Relaxed structures: RuSn2

In RuSn2, one Sn atom in 16 was replaced by Be, Ca or Er. All runs used one cell of 24 atoms, in which the atoms and the lattice relaxed.

Be substituting for Sn in RuSn2 (I4/mcm), 1 in 16, relaxed in r2SCAN:
{"group": "Imm2", "cell": {"a": 8.927, "b": 11.54, "c": 9.007}, "sites": [["Be", "2b", 0, 0.5, 0.238], ["Ru", "8e", 0.2442, 0.3782, 0.2481], ["Ru", "8e", 0.247, 0.3736, 0.7486], ["Sn", "2a", 0, 0, 0.1665], ["Sn", "2a", 0, 0, 0.8367], ["Sn", "2b", 0, 0.5, 0.8066], ["Sn", "4c", 0.1655, 0.5, 0.4979], ["Sn", "4c", 0.1711, 0, 0.4997], ["Sn", "4d", 0, 0.2422, 0.6577], ["Sn", "4d", 0, 0.2544, 0.3311], ["Sn", "8e", 0.1626, 0.2503, 0.9981]]}

Be substituting for Sn in RuSn2 (I4/mcm), 1 in 16, relaxed in PBEsol:
{"group": "Imm2", "cell": {"a": 8.893, "b": 11.406, "c": 8.969}, "sites": [["Be", "2b", 0, 0.5, 0.2275], ["Ru", "8e", 0.244, 0.3784, 0.2477], ["Ru", "8e", 0.2476, 0.3738, 0.7482], ["Sn", "2a", 0, 0, 0.1646], ["Sn", "2a", 0, 0, 0.8369], ["Sn", "2b", 0, 0.5, 0.8208], ["Sn", "4c", 0.1632, 0.5, 0.499], ["Sn", "4c", 0.1693, 0, 0.4993], ["Sn", "4d", 0, 0.244, 0.6578], ["Sn", "4d", 0, 0.2541, 0.3315], ["Sn", "8e", 0.1623, 0.2501, 0.9979]]}

Ca substituting for Sn in RuSn2 (I4/mcm), 1 in 16, relaxed in r2SCAN:
{"group": "Imm2", "cell": {"a": 9.16, "b": 11.667, "c": 8.92}, "sites": [["Ca", "2b", 0, 0.5, 0.3445], ["Ru", "8e", 0.2333, 0.1311, 0.7427], ["Ru", "8e", 0.2496, 0.1233, 0.2496], ["Sn", "2a", 0, 0, 0.3288], ["Sn", "2a", 0, 0, 0.6575], ["Sn", "2b", 0, 0.5, 0.7084], ["Sn", "4c", 0.1612, 0, 0.9929], ["Sn", "4c", 0.1708, 0.5, 0.0092], ["Sn", "4d", 0, 0.251, 0.8397], ["Sn", "4d", 0, 0.2551, 0.1678], ["Sn", "8e", 0.1637, 0.256, 0.4931]]}

Ca substituting for Sn in RuSn2 (I4/mcm), 1 in 16, relaxed in PBEsol:
{"group": "Imm2", "cell": {"a": 9.111, "b": 11.51, "c": 8.91}, "sites": [["Ca", "2b", 0, 0.5, 0.3393], ["Ru", "8e", 0.2335, 0.1311, 0.7437], ["Ru", "8e", 0.2489, 0.123, 0.2512], ["Sn", "2a", 0, 0, 0.3315], ["Sn", "2a", 0, 0, 0.6581], ["Sn", "2b", 0, 0.5, 0.6937], ["Sn", "4c", 0.1612, 0, 0.9936], ["Sn", "4c", 0.1684, 0.5, 0.0084], ["Sn", "4d", 0, 0.253, 0.8407], ["Sn", "4d", 0, 0.2544, 0.1675], ["Sn", "8e", 0.1631, 0.2561, 0.4944]]}
